Relaxed structures: CdHg6Te7

In CdHg6Te7, one Te atom in 21 (site 6 of 7) was replaced by As, Se or Br. All runs used one cell of 42 atoms, in which the atoms and the lattice relaxed.

CdHg6Te7 (Cm), relaxed in r2SCAN:
{"group": "Cm", "cell": {"a": 8.05, "b": 4.646, "c": 26.702, "beta": 95.77}, "sites": [["Cd", "2a", 0.1428, 0, 0.4285], ["Hg", "2a", 0.0001, 0, 0.0001], ["Hg", "2a", 0.0714, 0.5, 0.7141], ["Hg", "2a", 0.2144, 0.5, 0.1432], ["Hg", "2a", 0.2858, 0, 0.8571], ["Hg", "2a", 0.3572, 0.5, 0.5713], ["Hg", "2a", 0.4287, 0, 0.2861], ["Te", "2a", 0.0356, 0, 0.1071], ["Te", "2a", 0.107, 0.5, 0.8211], ["Te", "2a", 0.1785, 0, 0.5355], ["Te", "2a", 0.25, 0.5, 0.2501], ["Te", "2a", 0.3213, 0, 0.9641], ["Te", "2a", 0.3927, 0.5, 0.6783], ["Te", "2a", 0.4644, 0, 0.3934]]}

CdHg6Te7 (Cm), relaxed in PBEsol:
{"group": "Cm", "cell": {"a": 7.972, "b": 4.601, "c": 26.441, "beta": 95.77}, "sites": [["Cd", "2a", 0.1429, 0, 0.4286], ["Hg", "2a", 0.0002, 0, 0.0002], ["Hg", "2a", 0.0715, 0.5, 0.714], ["Hg", "2a", 0.2144, 0.5, 0.1432], ["Hg", "2a", 0.2858, 0, 0.8571], ["Hg", "2a", 0.3572, 0.5, 0.5712], ["Hg", "2a", 0.4288, 0, 0.2862], ["Te", "2a", 0.0356, 0, 0.1071], ["Te", "2a", 0.1069, 0.5, 0.8211], ["Te", "2a", 0.1785, 0, 0.5355], ["Te", "2a", 0.25, 0.5, 0.2501], ["Te", "2a", 0.3213, 0, 0.9641], ["Te", "2a", 0.3927, 0.5, 0.6782], ["Te", "2a", 0.4644, 0, 0.3934]]}

CdHg6Te7 (Cm), relaxed in HSE06:
{"group": "Cm", "cell": {"a": 8.028, "b": 4.635, "c": 26.646, "beta": 95.75}, "sites": [["Cd", "2a", 0.1426, 0, 0.4283], ["Hg", "2a", 0.0001, 0, 0.9999], ["Hg", "2a", 0.0715, 0.5, 0.7142], ["Hg", "2a", 0.2143, 0.5, 0.1427], ["Hg", "2a", 0.2858, 0, 0.8571], ["Hg", "2a", 0.3572, 0.5, 0.5715], ["Hg", "2a", 0.4286, 0, 0.2856], ["Te", "2a", 0.0357, 0, 0.1073], ["Te", "2a", 0.1072, 0.5, 0.8215], ["Te", "2a", 0.1785, 0, 0.5357], ["Te", "2a", 0.25, 0.5, 0.2501], ["Te", "2a", 0.3214, 0, 0.9644], ["Te", "2a", 0.3929, 0.5, 0.6787], ["Te", "2a", 0.4642, 0, 0.393]]}

CdHg6Te7 (Cm), relaxed in HSEsol:
{"group": "Cm", "cell": {"a": 7.928, "b": 4.575, "c": 26.266, "beta": 95.75}, "sites": [["Cd", "2a", 0.1429, 0, 0.4283], ["Hg", "2a", 0.0714, 0.5, 0.7142], ["Hg", "2a", 0.2141, 0.5, 0.1427], ["Hg", "2a", 0.2857, 0, 0.8571], ["Hg", "2a", 0.3572, 0.5, 0.5715], ["Hg", "2a", 0.4284, 0, 0.2856], ["Hg", "2a", 0.4999, 0.5, 0.9999], ["Te", "2a", 0.0357, 0, 0.1073], ["Te", "2a", 0.1072, 0.5, 0.8215], ["Te", "2a", 0.1787, 0, 0.5357], ["Te", "2a", 0.25, 0.5, 0.2501], ["Te", "2a", 0.3214, 0, 0.9644], ["Te", "2a", 0.3929, 0.5, 0.6787], ["Te", "2a", 0.4645, 0, 0.393]]}

As substituting for Te (site 6 of 7) in CdHg6Te7 (Cm), 1 in 21, relaxed in r2SCAN:
42
Lattice="-6.9487 -4.009 -0.016 -6.9511 4.0132 -0.0319 2.2259 -1.2851 -26.3825" pbc="T T T"
Hg -2.383 -1.297 -26.326
Hg 2.189 -1.299 -26.314
Hg -7.046 -1.244 -26.346
Te -7.05 -3.932 -25.397
Te -9.384 0.052 -25.413
Te -4.721 0.052 -25.396
Hg -0.079 -0.182 -22.48
Hg -4.882 0.145 -22.485
Hg -9.149 0.162 -22.512
Te -9.339 -2.624 -21.771
Te -4.71 -2.633 -21.755
As -7.022 1.38 -21.706
Hg -7.004 1.37 -19.125
Hg -9.326 -2.635 -18.947
Hg -4.694 -2.638 -18.931
Te -7.011 -1.277 -17.984
Te -2.358 -1.312 -17.976
Te -4.715 2.7 -17.984
Hg -6.991 -1.31 -15.165
Hg -2.357 -1.313 -15.156
Hg -4.677 2.699 -15.165
Te -9.311 0.029 -14.202
Te -4.676 0.026 -14.186
Te -0.045 0.025 -14.17
Cd -9.299 0.021 -11.368
Cd -4.663 0.019 -11.352
Cd -0.032 0.019 -11.336
Te -4.667 -2.653 -10.402
Te -6.984 1.358 -10.421
Te -2.351 1.358 -10.402
Hg -4.658 -2.657 -7.552
Hg -6.976 1.354 -7.572
Hg -2.343 1.352 -7.552
Te -6.978 -1.318 -6.607
Te -2.345 -1.32 -6.591
Te -4.663 2.692 -6.607
Hg -6.965 -1.323 -3.759
Hg -4.652 2.683 -3.759
Hg -2.331 -1.328 -3.742
Te -6.968 -3.996 -2.806
Te -9.288 0.013 -2.822
Te -4.654 0.013 -2.803

As substituting for Te (site 6 of 7) in CdHg6Te7 (Cm), 1 in 21, relaxed in PBEsol:
42
Lattice="-6.8816 -3.9698 -0.0102 -6.8845 3.9748 -0.0203 2.2367 -1.2914 -26.1254" pbc="T T T"
Hg -6.942 -1.26 -26.079
Hg -2.331 -1.302 -26.068
Hg -4.673 2.671 -26.079
Te -6.944 -3.92 -25.137
Te -9.252 0.032 -25.147
Te -4.639 0.031 -25.136
Hg -0.052 -0.178 -22.263
Hg -9.049 0.138 -22.283
Hg -4.806 0.127 -22.269
Te -9.225 -2.614 -21.545
Te -4.639 -2.62 -21.535
As -6.931 1.354 -21.482
Hg -6.919 1.347 -18.913
Hg -4.627 -2.624 -18.735
Hg -2.334 1.348 -18.735
Te -6.922 -1.276 -17.8
Te -2.312 -1.313 -17.794
Te -4.649 2.661 -17.8
Hg -6.912 -1.304 -15.005
Hg -2.323 -1.306 -14.998
Hg -4.62 2.666 -15.005
Te -9.208 0.021 -14.051
Te -4.618 0.019 -14.04
Te -0.031 0.018 -14.03
Cd -9.2 0.016 -11.246
Cd -4.609 0.013 -11.235
Cd -0.022 0.013 -11.225
Te -4.611 -2.634 -10.296
Te -6.906 1.339 -10.309
Te -2.317 1.338 -10.296
Hg -4.603 -2.638 -7.476
Hg -6.899 1.335 -7.489
Hg -2.31 1.333 -7.476
Te -6.899 -1.312 -6.535
Te -2.31 -1.314 -6.524
Te -4.607 2.659 -6.535
Hg -6.891 -1.316 -3.716
Hg -2.302 -1.319 -3.704
Hg -4.599 2.654 -3.716
Te -6.891 -3.963 -2.771
Te -9.188 0.008 -2.781
Te -4.599 0.008 -2.77

As substituting for Te (site 6 of 7) in CdHg6Te7 (Cm), 1 in 21, relaxed in HSE06:
42
Lattice="-6.9075 -3.9855 -0.0012 -6.9097 3.9893 -0.0024 2.2973 -1.3263 -26.5533" pbc="T T T"
Hg -6.916 -1.294 -26.501
Hg -2.289 -1.337 -26.501
Hg -4.639 2.65 -26.501
Te -6.915 -3.968 -25.537
Te -9.231 0 -25.538
Te -4.602 -0.001 -25.534
Hg -0.002 -0.204 -22.633
Hg -9.036 0.106 -22.635
Hg -4.786 0.105 -22.627
Te -4.605 -2.657 -21.849
As -6.911 1.332 -21.811
Te -2.303 1.33 -21.849
Hg -6.909 1.331 -19.239
Hg -9.211 -2.655 -19.023
Hg -4.606 -2.657 -19.022
Te -6.908 -1.299 -18.063
Te -2.278 -1.342 -18.063
Te -4.631 2.645 -18.063
Hg -6.908 -1.324 -15.243
Hg -2.3 -1.33 -15.245
Hg -4.609 2.658 -15.243
Te -6.907 -3.984 -14.251
Te -9.213 0.002 -14.252
Te -4.603 0 -14.25
Cd -9.214 0.003 -11.411
Cd -4.607 0.002 -11.409
Cd -0.002 0.002 -11.408
Te -4.607 -2.656 -10.44
Te -6.91 1.332 -10.444
Te -2.305 1.331 -10.44
Hg -4.611 -2.654 -7.599
Hg -6.914 1.334 -7.603
Hg -2.309 1.334 -7.599
Te -6.913 -1.324 -6.621
Te -2.307 -1.326 -6.622
Te -4.612 2.662 -6.621
Hg -6.915 -1.323 -3.776
Hg -2.309 -1.324 -3.778
Hg -4.614 2.664 -3.776
Te -9.217 0.006 -2.807
Te -4.611 0.005 -2.806
Te -0.006 0.003 -2.805

Se substituting for Te (site 6 of 7) in CdHg6Te7 (Cm), 1 in 21, relaxed in r2SCAN:
42
Lattice="-6.9509 -4.0112 -0.0002 -6.9526 4.0141 -0.0005 2.3161 -1.3372 -26.4923" pbc="T T T"
Hg -6.953 -1.351 -26.458
Hg -11.574 -1.326 -26.458
Hg -2.332 -1.328 -26.457
Te -9.253 0.012 -25.494
Te -4.652 0.011 -25.494
Te -0.001 -0.019 -25.494
Hg -0.001 -0.1 -22.64
Hg -9.183 0.053 -22.64
Hg -4.724 0.053 -22.641
Te -4.634 -2.674 -21.766
Se -6.953 1.339 -21.765
Te -2.318 1.338 -21.766
Hg -6.954 1.34 -19.056
Hg -4.636 -2.673 -18.932
Hg -2.32 1.339 -18.932
Te -6.953 -1.314 -18.016
Te -2.299 -1.347 -18.015
Te -4.655 2.666 -18.016
Hg -6.953 -1.312 -15.178
Hg -2.298 -1.348 -15.177
Hg -4.657 2.665 -15.178
Te -6.951 -3.995 -14.213
Te -9.283 -0.006 -14.214
Te -4.622 -0.006 -14.213
Cd -6.951 -4.008 -11.374
Cd -9.271 0 -11.374
Cd -4.633 0 -11.374
Te -4.633 -2.674 -10.427
Te -6.953 1.339 -10.435
Te -2.317 1.337 -10.427
Hg -4.63 -2.671 -7.579
Hg -6.958 1.342 -7.587
Hg -2.318 1.333 -7.579
Te -6.951 -1.335 -6.621
Te -2.316 -1.338 -6.602
Te -4.636 2.675 -6.621
Hg -6.952 -1.335 -3.784
Hg -2.316 -1.337 -3.755
Hg -4.636 2.676 -3.784
Te -6.944 -4.008 -2.808
Te -9.269 -0.006 -2.808
Te -4.639 0.004 -2.808

Se substituting for Te (site 6 of 7) in CdHg6Te7 (Cm), 1 in 21, relaxed in PBEsol:
42
Lattice="-6.8831 -3.9727 0.0004 -6.8842 3.9746 0.0008 2.2969 -1.3261 -26.2356" pbc="T T T"
Hg -11.459 -1.316 -26.2
Hg -6.882 -1.339 -26.201
Hg -2.306 -1.318 -26.201
Te -9.161 0.009 -25.244
Te -4.603 0.008 -25.245
Te 0.002 -0.019 -25.245
Hg 0.001 -0.1 -22.42
Hg -9.091 0.05 -22.42
Hg -4.675 0.05 -22.42
Te -4.586 -2.649 -21.555
Te -2.293 1.323 -21.555
Se -6.882 1.324 -21.55
Hg -6.883 1.325 -18.87
Hg -4.587 -2.649 -18.748
Hg -2.294 1.324 -18.748
Te -6.881 -1.303 -17.839
Te -2.274 -1.336 -17.838
Te -4.606 2.638 -17.839
Hg -6.883 -1.303 -15.029
Hg -2.276 -1.335 -15.028
Hg -4.607 2.639 -15.029
Te -6.881 -3.959 -14.074
Te -9.189 -0.007 -14.074
Te -4.576 -0.007 -14.075
Cd -6.881 -3.97 -11.264
Cd -9.179 -0.001 -11.264
Cd -4.586 -0.001 -11.264
Te -4.586 -2.649 -10.326
Te -6.883 1.325 -10.334
Te -2.293 1.323 -10.326
Hg -4.584 -2.646 -7.506
Hg -6.888 1.328 -7.515
Hg -2.294 1.319 -7.506
Te -6.882 -1.323 -6.557
Te -4.59 2.648 -6.557
Te -2.292 -1.326 -6.538
Hg -6.884 -1.322 -3.747
Hg -2.294 -1.325 -3.719
Hg -4.591 2.649 -3.747
Te -6.876 -3.969 -2.78
Te -9.178 -0.006 -2.779
Te -4.594 0.003 -2.78

Se substituting for Te (site 6 of 7) in CdHg6Te7 (Cm), 1 in 21, relaxed in HSE06:
42
Lattice="-6.944 -3.993 -0.0016 -6.9579 4.0172 -0.0033 2.31 -1.3337 -26.4466" pbc="T T T"
Hg -4.628 -5.321 -26.412
Hg -6.96 -1.325 -26.414
Hg -2.335 -1.319 -26.411
Te -9.261 0.027 -25.46
Te -4.654 0.02 -25.458
Te -0.006 -0.011 -25.457
Hg -0.008 -0.093 -22.607
Hg -9.191 0.069 -22.61
Hg -4.731 0.064 -22.608
Te -4.634 -2.658 -21.733
Te -2.325 1.341 -21.733
Se -6.96 1.351 -21.73
Hg -6.963 1.353 -19.019
Hg -4.639 -2.656 -18.901
Hg -2.33 1.345 -18.901
Te -6.953 -1.3 -17.993
Te -2.302 -1.339 -17.991
Te -4.66 2.671 -17.993
Hg -6.955 -1.299 -15.155
Hg -2.304 -1.337 -15.154
Hg -4.663 2.672 -15.155
Te -6.946 -3.979 -14.198
Te -9.282 0.011 -14.2
Te -4.626 0.003 -14.199
Cd -6.95 -3.988 -11.353
Cd -9.276 0.018 -11.355
Cd -4.639 0.011 -11.354
Te -4.631 -2.66 -10.402
Te -6.956 1.349 -10.41
Te -2.321 1.34 -10.402
Hg -4.631 -2.657 -7.558
Hg -2.325 1.338 -7.558
Hg -6.962 1.352 -7.565
Te -6.948 -1.322 -6.61
Te -2.313 -1.332 -6.595
Te -4.639 2.677 -6.61
Hg -6.953 -1.319 -3.771
Hg -4.644 2.68 -3.771
Hg -2.318 -1.329 -3.748
Te -6.937 -3.991 -2.808
Te -9.267 0.009 -2.81
Te -4.636 0.01 -2.807

Se substituting for Te (site 6 of 7) in CdHg6Te7 (Cm), 1 in 21, relaxed in HSEsol:
42
Lattice="-6.8479 -3.9543 0.0037 -6.8474 3.9533 0.0074 2.3037 -1.33 -26.0459" pbc="T T T"
Hg -11.384 -1.329 -26.002
Hg -6.825 -1.338 -26.005
Hg -2.266 -1.328 -26.009
Te -9.099 -0.005 -25.067
Te -4.557 -0.005 -25.07
Te 0.02 -0.025 -25.075
Hg 0.017 -0.108 -22.271
Hg -9.028 0.039 -22.264
Hg -4.629 0.037 -22.265
Te -9.115 -2.644 -21.395
Te -4.551 -2.646 -21.399
Se -6.833 1.309 -21.396
Hg -6.83 1.307 -18.717
Hg -4.546 -2.646 -18.601
Hg -2.264 1.306 -18.601
Te -6.833 -1.306 -17.714
Te -2.25 -1.337 -17.714
Te -4.568 2.617 -17.714
Hg -6.835 -1.303 -14.914
Hg -2.251 -1.336 -14.913
Hg -4.572 2.617 -14.914
Te -6.837 -3.945 -13.973
Te -9.133 -0.015 -13.97
Te -4.543 -0.013 -13.973
Cd -6.842 -3.955 -11.169
Cd -9.126 -0.006 -11.165
Cd -4.558 -0.004 -11.169
Te -4.558 -2.64 -10.237
Te -6.842 1.314 -10.241
Te -2.276 1.313 -10.237
Hg -4.552 -2.639 -7.434
Hg -6.843 1.315 -7.437
Hg -2.273 1.308 -7.434
Te -6.842 -1.32 -6.504
Te -2.276 -1.322 -6.491
Te -4.56 2.632 -6.504
Hg -6.843 -1.32 -3.705
Hg -2.277 -1.321 -3.684
Hg -4.561 2.632 -3.705
Te -6.841 -3.952 -2.763
Te -9.129 -0.008 -2.759
Te -4.568 0.001 -2.764

Br substituting for Te (site 6 of 7) in CdHg6Te7 (Cm), 1 in 21, relaxed in r2SCAN:
42
Lattice="-7.0304 -4.0587 0 -7.0307 4.0592 0.0001 2.3439 -1.3532 -26.3417" pbc="T T T"
Te 0 -0.084 -25.452
Te -9.301 0.042 -25.452
Te -4.76 0.042 -25.452
Hg -7.03 -3.829 -22.683
Hg -9.573 -0.115 -22.683
Hg -4.489 -0.114 -22.683
Br -7.03 1.353 -21.694
Te -4.686 -2.706 -21.579
Te -2.343 1.352 -21.579
Hg -4.687 -2.705 -18.673
Hg -2.344 1.353 -18.673
Hg -7.031 1.353 -18.523
Te -7.03 -1.362 -17.891
Te -11.71 -1.348 -17.891
Te -2.351 -1.349 -17.89
Hg -2.339 -1.356 -14.978
Hg -7.03 -1.348 -14.98
Hg -4.692 2.703 -14.98
Te -7.03 -4.055 -14.14
Te -9.377 -0.002 -14.14
Te -4.684 -0.002 -14.14
Cd -7.029 -4.058 -11.278
Cd -9.374 -0.001 -11.278
Cd -4.687 0 -11.278
Te -4.685 -2.705 -10.386
Te -7.031 1.354 -10.388
Te -2.343 1.351 -10.386
Hg -4.681 -2.702 -7.512
Hg -2.344 1.346 -7.512
Hg -7.037 1.357 -7.514
Te -7.03 -1.353 -6.621
Te -2.343 -1.353 -6.594
Te -4.687 2.706 -6.621
Hg -7.03 -1.352 -3.777
Hg -4.687 2.706 -3.777
Hg -2.343 -1.353 -3.737
Te -7.023 -4.055 -2.85
Te -9.374 -0.008 -2.849
Te -4.693 0.004 -2.849
Hg -6.93 -4 -0.018
Hg -9.375 -0.116 -0.018
Hg -4.789 0.059 -0.017

Br substituting for Te (site 6 of 7) in CdHg6Te7 (Cm), 1 in 21, relaxed in PBEsol:
42
Lattice="-6.9569 -4.0159 0.0001 -6.9574 4.0169 0.0002 2.3199 -1.3394 -26.0764" pbc="T T T"
Te 0 -0.073 -25.196
Te -9.213 0.037 -25.196
Te -4.701 0.037 -25.195
Hg -6.956 -3.838 -22.437
Hg -9.43 -0.089 -22.437
Hg -4.489 -0.086 -22.435
Br -6.953 1.337 -21.476
Te -4.637 -2.677 -21.372
Te -2.318 1.338 -21.372
Hg -4.637 -2.677 -18.516
Hg -2.319 1.339 -18.516
Hg -6.956 1.339 -18.354
Te -6.956 -1.352 -17.708
Te -11.583 -1.332 -17.708
Te -2.329 -1.333 -17.708
Hg -6.957 -1.332 -14.84
Hg -2.313 -1.342 -14.839
Hg -4.644 2.674 -14.84
Te -6.956 -4.011 -13.996
Te -9.28 -0.003 -13.996
Te -4.633 -0.002 -13.996
Cd -6.955 -4.015 -11.169
Cd -9.276 -0.001 -11.169
Cd -4.638 0 -11.169
Te -4.636 -2.677 -10.28
Te -6.957 1.339 -10.282
Te -2.318 1.337 -10.28
Hg -4.633 -2.675 -7.443
Hg -6.963 1.342 -7.445
Hg -2.319 1.333 -7.443
Te -6.956 -1.338 -6.544
Te -2.318 -1.339 -6.52
Te -4.638 2.677 -6.544
Hg -6.957 -1.338 -3.726
Hg -2.319 -1.339 -3.691
Hg -4.639 2.678 -3.726
Te -6.95 -4.012 -2.818
Te -9.276 -0.007 -2.818
Te -4.644 0.004 -2.817
Hg -6.878 -3.969 -0.008
Hg -9.277 -0.091 -0.008
Hg -4.72 0.048 -0.007

Br substituting for Te (site 6 of 7) in CdHg6Te7 (Cm), 1 in 21, relaxed in HSE06:
42
Lattice="-7.006 -4.0441 -0.0001 -7.0067 4.0453 -0.0003 2.3349 -1.3481 -26.511" pbc="T T T"
Te -0.001 -0.05 -25.606
Te -9.299 0.027 -25.606
Te -4.715 0.026 -25.61
Hg -7.009 -3.817 -22.834
Hg -9.54 -0.111 -22.834
Hg -4.462 -0.12 -22.842
Br -7.015 1.354 -21.777
Te -9.343 -2.694 -21.713
Te -4.672 -2.696 -21.712
Hg -4.671 -2.695 -18.832
Hg -2.337 1.348 -18.832
Hg -7.008 1.35 -18.659
Te -7.007 -1.359 -17.977
Te -11.667 -1.341 -17.977
Te -2.347 -1.341 -17.974
Hg -7.007 -1.344 -15.086
Hg -2.333 -1.349 -15.083
Hg -4.674 2.696 -15.086
Te -7.005 -4.041 -14.208
Te -9.344 -0.001 -14.208
Te -4.669 -0.001 -14.208
Cd -7.005 -4.043 -11.343
Cd -9.342 0 -11.343
Cd -4.671 0 -11.343
Te -4.669 -2.696 -10.432
Te -7.007 1.349 -10.434
Te -2.335 1.347 -10.432
Hg -4.667 -2.694 -7.566
Hg -2.336 1.345 -7.566
Hg -7.01 1.351 -7.569
Te -7.006 -1.348 -6.66
Te -4.671 2.697 -6.66
Te -2.335 -1.348 -6.645
Hg -7.007 -1.347 -3.813
Hg -2.335 -1.348 -3.79
Hg -4.672 2.697 -3.813
Te -7.002 -4.041 -2.879
Te -9.342 -0.004 -2.879
Te -4.675 0.003 -2.881
Hg -6.946 -4.007 -0.047
Hg -9.344 -0.07 -0.047
Hg -4.731 0.035 -0.049
